Trigonal Cs4Na4Tl4Bi3Sb from first principles

Cs4Na4Tl4Bi3Sb was built from CsLiTlBi (R3m) by replacing Li by Na, then replacing 25% of the Bi by Sb in an ordered pattern.

HSE06: hybrid DFT (VASP), gave the structure
r2SCAN: meta-GGA DFT (VASP), relaxed for itself
PET-MAD-S 1.6: machine-learned potential, relaxed for itself

Computing times, on virtual CPUs of a shared Intel Xeon server
Method | k-points | One run
HSE06 (VASP) | 2×2×2 | 8 min on 16 CPUs
r2SCAN (VASP) | 3×3×3 | 4.1 min on 4 CPUs
MVS (VASP) | 3×3×3 | 6.8 min on 2 CPUs
PET-MAD-S 1.6 | n/a | under 1 s on 1 CPU
One run is the wall time to compute the 16-atom cell from scratch, at fixed geometry with those k-points, plus any analysis of its bands, orbitals and charges, which differs between methods. Semilocal runs correct the energies, forces and stresses of HSE06 (VASP) for a coarse k-mesh, and a single run's time leaves them out.

Spin-orbit coupling is left out of the properties listed below, though the crystal holds Bi, Sb and Tl. The HSE06 k-mesh is coarse, which can put its gap about 0.05 eV off.

The crystal is trigonal (R3m). Its primitive cell in extended XYZ format, in Å:
16
Lattice="5.2997 -3.0598 6.8414 -5.2997 -3.0598 6.8414 0 -6.1195 -6.8414" pbc="T T T"
Na -2.65 -7.683 2.688
Na 0.029 -3.043 2.688
Na -0.029 -6.103 9.529
Na 2.65 -7.649 2.681
Cs -5.272 -3.076 6.794
Cs 2.65 -7.649 6.766
Cs -2.65 -7.617 6.794
Cs -0.028 -3.076 6.794
Tl -0.027 -9.195 4.35
Tl 2.65 -4.558 4.35
Tl -2.65 -4.59 4.333
Tl 0.027 -6.135 -2.492
Sb -2.65 -4.59 9.727
Bi -0.007 -6.115 2.855
Bi 0.007 -9.175 9.696
Bi 2.65 -4.598 9.696

Band gap (eV): HSE06 gives 0.61, r2SCAN gives 0.55
Formation energy (eV/atom): HSE06 gives −0.327, r2SCAN gives −0.397, PET-MAD-S 1.6 gives −0.401
Volume per atom (Å³): HSE06 gives 41.60, r2SCAN gives 41.02, PET-MAD-S 1.6 gives 40.43
Bulk modulus (GPa): PET-MAD-S 1.6 gives 14

In HSE06 the gap is indirect. PBEsol in the program VASP disagrees on the band gap, giving 0.25 eV. Local-orbital PBEsol+D3(BJ) in the program SIESTA disagrees on the band gap, giving 0.31 eV.

At 0 K, PET-MAD-S 1.6 finds no imaginary vibration at the zone centre.